Tetragonal Cu4VO4 from first principles

Cu4VO4 was modelled from Ag4VO4 (I-4) by replacing Ag by Cu.

Structure relaxed by PBEsol in the program VASP. Relaxed separately: the machine-learned potential PET-OMat-S.

Computing times, on virtual CPUs of a shared server
Method | k-points | One run
PBEsol (VASP) | 8×8×8 | 3.4 min on 2 CPUs
PET-OMat-S | n/a | 1.8 s on 1 CPU
One run is the wall time to compute the 9-atom cell from scratch, at fixed geometry with those k-points, plus any analysis of its bands, orbitals and charges, which differs between methods.

The density of states is a broadened average over interpolated bands, and can be 20% or more from the value at the Fermi level itself.

The crystal is tetragonal (I-4). Its primitive cell in extended XYZ format, in Å:
9
Lattice="-2.0043 3.5142 -3.5142 -2.0043 -3.5142 3.5142 2.0043 3.5142 3.5142" pbc="T T T"
O -0.963 1.236 0.782
O 1.041 2.278 2.732
O -1.041 4.296 2.278
O -3.046 -0.782 1.236
V 0 0 0
Cu -1.932 0.517 2.414
Cu 0.072 2.997 1.1
Cu -2.076 2.414 -0.517
Cu -0.072 1.1 4.031

Property | Method and value
Formation energy (eV/atom) | PBEsol gives −1.064
Volume per atom (Å³) | PBEsol gives 11.00, PET-OMat-S gives 11.66
Bulk modulus (GPa) | PET-OMat-S gives 106
Density of states at E_F (states/eV per atom) | PBEsol gives 0.52

It has no band gap in PBEsol, and the states at the Fermi level are mainly Cu d.

At 0 K, PET-OMat-S finds no imaginary vibration in a supercell of 72 atoms.